Relaxed structures: BaMgC2O6

Films of BaMgC2O6 with (11-20) faces were cut to different thicknesses. Each has the bulk's composition, and bare surfaces. The in-plane lattice was held at the bulk's, and all atoms relaxed.

BaMgC2O6 (R-3m), relaxed in r2SCAN (VASP):
{"group": "R-3m", "cell": {"a": 5.038, "c": 16.499}, "sites": [["Ba", "3a", 0, 0, 0], ["C", "6c", 0, 0, 0.2403], ["Mg", "3b", 0, 0, 0.5], ["O", "18h", 0.0383, 0.5192, 0.9092]]}

BaMgC2O6 (R-3m), relaxed in PBEsol (GPAW):
{"group": "R-3m", "cell": {"a": 5.033, "c": 16.52}, "sites": [["Ba", "3a", 0, 0, 0], ["C", "6c", 0, 0, 0.2412], ["Mg", "3b", 0, 0, 0.5], ["O", "18h", 0.0379, 0.519, 0.9101]]}

The (11-20) surface of BaMgC2O6 (R-3m), 5.0 Å film, relaxed in r2SCAN (VASP):
20
Lattice="8.0059 -0.0059 0 -1.6601 5.9962 0 0 0 17.7486" pbc="T T F"
O 2.272 0.659 6.582
O 4.074 5.332 6.582
C 6.041 0.067 7.547
O 6.794 1.123 7.482
O -0.448 4.867 7.482
C 0.305 5.923 7.547
Ba 3.173 2.995 7.703
Mg -0.83 2.998 7.953
O 2.381 0.278 8.776
O 3.965 5.712 8.776
O 0.792 2.717 8.973
O 5.553 3.273 8.973
Mg 4.003 -0.003 9.795
Ba 0 0 10.045
C 5.138 2.922 10.202
C 1.208 3.068 10.202
O 4.385 1.866 10.266
O 1.961 4.124 10.266
O 0.901 2.336 11.167
O 5.445 3.654 11.167

The (11-20) surface of BaMgC2O6 (R-3m), 5.0 Å film, relaxed in PBEsol (GPAW):
20
Lattice="8.0058 -0.0153 0 -1.6671 5.9989 0 0 0 17.7486" pbc="T T F"
O 2.296 0.669 6.591
O 4.043 5.315 6.591
O 6.788 1.1 7.479
O -0.45 4.884 7.479
C 6.03 0.047 7.553
C 0.308 5.937 7.553
Ba 3.169 2.992 7.746
Mg -0.834 2.999 7.941
O 2.375 0.287 8.788
O 3.964 5.696 8.788
O 0.794 2.704 8.96
O 5.544 3.279 8.96
Mg 4.003 -0.008 9.808
Ba 0 0 10.003
C 5.145 2.93 10.196
C 1.194 3.054 10.196
O 4.387 1.877 10.27
O 1.952 4.107 10.27
O 0.873 2.323 11.158
O 5.466 3.66 11.158

The (11-20) surface of BaMgC2O6 (R-3m), 7.5 Å film, relaxed in r2SCAN (VASP):
30
Lattice="8.0059 -0.0059 0 -1.6601 5.9962 0 0 0 20.2629" pbc="T T F"
O 2.297 0.724 6.623
O 4.048 5.266 6.623
O 6.451 1.287 7.289
O -0.106 4.703 7.289
C 5.885 0.134 7.522
C 0.461 5.856 7.522
Ba 3.173 2.995 7.648
Mg -0.83 2.998 7.792
O 2.47 0.123 8.771
O 3.876 5.867 8.771
O 0.642 2.524 9.021
O 5.704 3.467 9.021
Ba 0 0 10.131
Mg 4.003 -0.003 10.131
O 4.278 2.148 10.131
C 1.107 3.006 10.131
C 5.238 2.984 10.131
O 2.068 3.842 10.131
O 0.642 2.524 11.242
O 5.704 3.467 11.242
O 2.47 0.123 11.492
O 3.876 5.867 11.492
Mg -0.83 2.998 12.47
Ba 3.173 2.995 12.615
C 5.885 0.134 12.741
C 0.461 5.856 12.741
O 6.451 1.287 12.974
O -0.106 4.703 12.974
O 2.297 0.724 13.639
O 4.048 5.266 13.639

The (11-20) surface of BaMgC2O6 (R-3m), 7.5 Å film, relaxed in PBEsol (GPAW):
30
Lattice="8.0058 -0.0153 0 -1.6671 5.9989 0 0 0 20.2629" pbc="T T F"
O 2.327 0.729 6.637
O 4.012 5.254 6.637
O 6.396 1.303 7.228
O -0.057 4.681 7.228
C 5.865 0.144 7.51
C 0.473 5.84 7.51
Ba 3.169 2.992 7.673
Mg -0.834 2.999 7.774
O 2.446 0.082 8.777
O 3.893 5.902 8.777
O 0.637 2.504 9.019
O 5.701 3.48 9.019
Ba 0 0 10.131
Mg 4.003 -0.008 10.131
O 4.27 2.166 10.131
C 1.102 2.985 10.131
C 5.236 2.999 10.131
O 2.068 3.817 10.131
O 0.637 2.504 11.244
O 5.701 3.48 11.244
O 2.446 0.082 11.486
O 3.893 5.902 11.486
Mg -0.834 2.999 12.489
Ba 3.169 2.992 12.59
C 5.865 0.144 12.753
C 0.473 5.84 12.753
O 6.396 1.303 13.035
O -0.057 4.681 13.035
O 2.327 0.729 13.626
O 4.012 5.254 13.626

The (11-20) surface of BaMgC2O6 (R-3m), 10.1 Å film, relaxed in r2SCAN (VASP):
40
Lattice="8.0059 -0.0059 0 -1.6601 5.9962 0 0 0 22.7772" pbc="T T F"
O 2.331 0.709 6.628
O 4.015 5.282 6.628
O 6.431 1.315 7.234
O -0.085 4.676 7.234
C 5.887 0.163 7.504
C 0.458 5.827 7.504
Ba 3.173 2.995 7.64
Mg -0.83 2.998 7.802
O 2.419 0.082 8.774
O 3.927 5.909 8.774
O 0.644 2.519 9.027
O 5.701 3.471 9.027
Mg 4.003 -0.003 10.034
O 4.288 2.093 10.083
C 5.266 2.925 10.127
C 1.08 3.065 10.127
O 2.058 3.897 10.083
Ba 0 0 10.175
O 0.595 2.676 11.249
O 5.75 3.315 11.249
O 2.578 0.32 11.529
O 3.768 5.671 11.529
Ba 3.173 2.995 12.603
C 5.913 0.064 12.65
O 6.89 0.896 12.694
Mg -0.83 2.998 12.743
O -0.545 5.094 12.694
C 0.433 5.926 12.65
O 2.528 0.476 13.75
O 3.817 5.514 13.75
O 0.754 2.914 14.003
O 5.592 3.077 14.003
Mg 4.003 -0.003 14.975
Ba 0 0 15.137
C 5.291 2.826 15.273
C 1.055 3.164 15.273
O 4.748 1.675 15.543
O 1.598 4.316 15.543
O 0.842 2.286 16.149
O 5.503 3.704 16.149

The (11-20) surface of BaMgC2O6 (R-3m), 10.1 Å film, relaxed in PBEsol (GPAW):
40
Lattice="8.0058 -0.0153 0 -1.6671 5.9989 0 0 0 22.7772" pbc="T T F"
O 2.374 0.706 6.659
O 3.965 5.278 6.659
O 6.382 1.331 7.178
O -0.043 4.653 7.178
C 5.869 0.18 7.504
C 0.47 5.803 7.504
Ba 3.169 2.992 7.663
Mg -0.834 2.999 7.79
O 2.384 0.024 8.794
O 3.954 5.96 8.794
O 0.652 2.499 9.016
O 5.687 3.485 9.016
Mg 4.003 -0.008 10.031
O 4.28 2.107 10.083
C 5.261 2.938 10.12
C 1.078 3.045 10.12
O 2.059 3.876 10.083
Ba 0 0 10.202
O 0.587 2.655 11.239
O 5.752 3.328 11.239
O 2.582 0.337 11.538
O 3.756 5.647 11.538
Ba 3.169 2.992 12.575
C 5.915 0.038 12.657
O 6.895 0.869 12.694
Mg -0.834 2.999 12.746
O -0.557 5.114 12.694
C 0.424 5.945 12.657
O 2.517 0.493 13.761
O 3.821 5.49 13.761
O 0.785 2.968 13.984
O 5.554 3.016 13.984
Mg 4.003 -0.008 14.987
Ba 0 0 15.114
C 5.306 2.796 15.273
C 1.033 3.187 15.273
O 4.793 1.646 15.6
O 1.546 4.338 15.6
O 0.796 2.286 16.118
O 5.543 3.698 16.118
